Relaxed structures: HgSe

Films of HgSe with (110) faces were cut to different thicknesses. Each has the bulk's composition, and bare surfaces. The in-plane lattice was held at the bulk's, and all atoms relaxed.

The (110) surface of HgSe (F-43m), 19.9 Å film, relaxed in PBE:
18
Lattice="6.2604 0 0 0 4.4268 0 0 0 30.707" pbc="T T F"
Se 4.661 0 6.306
Hg 3.444 2.213 7.077
Hg 6.211 0 8.461
Se 1.474 2.213 8.824
Se 4.683 0 10.849
Hg 3.15 2.213 11.061
Hg 6.191 0 13.082
Se 1.504 2.213 13.172
Se 4.675 0 15.354
Hg 3.119 2.213 15.354
Se 1.504 2.213 17.535
Hg 6.191 0 17.625
Hg 3.15 2.213 19.646
Se 4.683 0 19.858
Se 1.474 2.213 21.883
Hg 6.211 0 22.246
Hg 3.444 2.213 23.63
Se 4.661 0 24.401
